Relaxed structures: Zr4Co4AlGa

In Zr4Co4AlGa, every Ga atom was replaced by In or Sn. Each began in the structure of Zr4Co4AlGa, and the atoms and the lattice relaxed within its symmetry.

Zr4Co4AlGa (C2/m), relaxed in PBEsol (VASP):
{"group": "C2/m", "cell": {"a": 8.496, "b": 5.179, "c": 7.933, "beta": 117.84}, "sites": [["Al", "2c", 0, 0, 0.5], ["Co", "8j", 0.0007, 0.2706, 0.2508], ["Ga", "2a", 0, 0, 0], ["Zr", "4i", 0.2031, 0.5, 0.6035], ["Zr", "4i", 0.2039, 0.5, 0.1]]}

Zr4Co4AlIn (C2/m), relaxed in PBEsol (VASP):
{"group": "C2/m", "cell": {"a": 8.462, "b": 5.246, "c": 8.278, "beta": 119.04}, "sites": [["Al", "2a", 0, 0, 0], ["Co", "8j", 0.0045, 0.2771, 0.2427], ["In", "2c", 0, 0, 0.5], ["Zr", "4i", 0.2039, 0.5, 0.0942], ["Zr", "4i", 0.2062, 0.5, 0.6127]]}

Zr4Co4AlSn (C2/m), relaxed in PBEsol (VASP):
{"group": "C2/m", "cell": {"a": 8.554, "b": 5.227, "c": 8.147, "beta": 117.97}, "sites": [["Al", "2a", 0, 0, 0], ["Co", "8j", 0.0025, 0.2768, 0.7606], ["Sn", "2c", 0, 0, 0.5], ["Zr", "4i", 0.2015, 0.5, 0.0956], ["Zr", "4i", 0.2079, 0.5, 0.6106]]}
